Computed properties of Mg2AlNbO6 (I4/m)

Mg2AlNbO6 was built from Sr2AlNbO6 (I4/m) by replacing Sr by Mg.

Method
Structure relaxed by PBEsol in our DFT code. Also run on that structure: the hybrid DD-r2SCANH+SOC (our DFT code). Relaxed separately: the hybrid HSE06 (VASP).

Computing times, on virtual CPUs of a shared AMD EPYC server
Method | k-points | One run
PBEsol (our DFT code) | 6×6×6 | 13 s on 1 CPU
r2SCAN (our DFT code) | 6×6×6 | 22 s on 1 CPU
mTASK (VASP) | 6×6×6 | not given
DD-r2SCANH+SOC (our DFT code) | 4×4×4 | 2.6 min on 4 CPUs
HSE06 (VASP) | 3×3×3 | not given
One run is the wall time to compute the 10-atom cell from scratch, at fixed geometry with those k-points, plus any analysis of its bands, orbitals and charges, which differs between methods. One run of DD-r2SCANH+SOC (our DFT code) leaves out the run for its permittivity. Semilocal runs correct the energies, forces and stresses of HSE06 (VASP) for a coarse k-mesh, and a single run's time leaves them out.

A machine-learned potential finds that this structure, once disturbed, distorts and gains at least 162 meV per atom. DD-r2SCANH is a dielectric-dependent global hybrid on r2SCAN, whose share of exact exchange is 1/ε∞. By the cell's electronic permittivity in r2SCAN, 1/ε∞ is 24.0%. The HSE06 k-mesh is coarse, which can put its gap about 0.05 eV off.

Structure
The crystal is tetragonal (I4/m). Its primitive cell in fractional coordinates:
a, b, c = 5.255, 5.255, 5.255 Å; α, β, γ = 119.92°, 119.92°, 90.14°
O 0.2421 0.2421 0
O 0.7579 0.7579 0
O 0.3252 0.1653 0.4905
O 0.6748 0.8347 0.5095
O 0.1653 0.6748 0.8401
O 0.8347 0.3252 0.1599
Al 0 0 0
Mg 0.75 0.25 0.5
Mg 0.25 0.75 0.5
Nb 0.5 0.5 0

Mg has 4 O at 2.25 Å; Nb has 6 O at 1.91 to 1.99 Å; Al has 6 O at 1.80 to 1.92 Å.

Properties
Property | Method and value
Band gap (eV) | PBEsol gives 3.37, HSE06 gives 5.09, DD-r2SCANH+SOC gives 6.13
Formation energy (eV/atom) | PBEsol gives −2.655, HSE06 gives −2.720
Volume per atom (Å³) | PBEsol gives 10.27, HSE06 gives 10.20
Harmonic-mean electron mass (m_e) | PBEsol gives 0.378, HSE06 gives 0.391
Long-wavelength refractive index | PBEsol gives 2.15
Highest TO phonon at Γ (cm⁻¹) | PBEsol gives 902

In PBEsol the valence edge is mainly O p; the conduction edge is mainly Mg s and O s. r2SCAN in our DFT code disagrees on the harmonic-mean electron mass, giving 1.716 m_e.

Stability
At 0 K, PBEsol finds it unstable, with imaginary vibration at the zone centre (down to 251i cm⁻¹).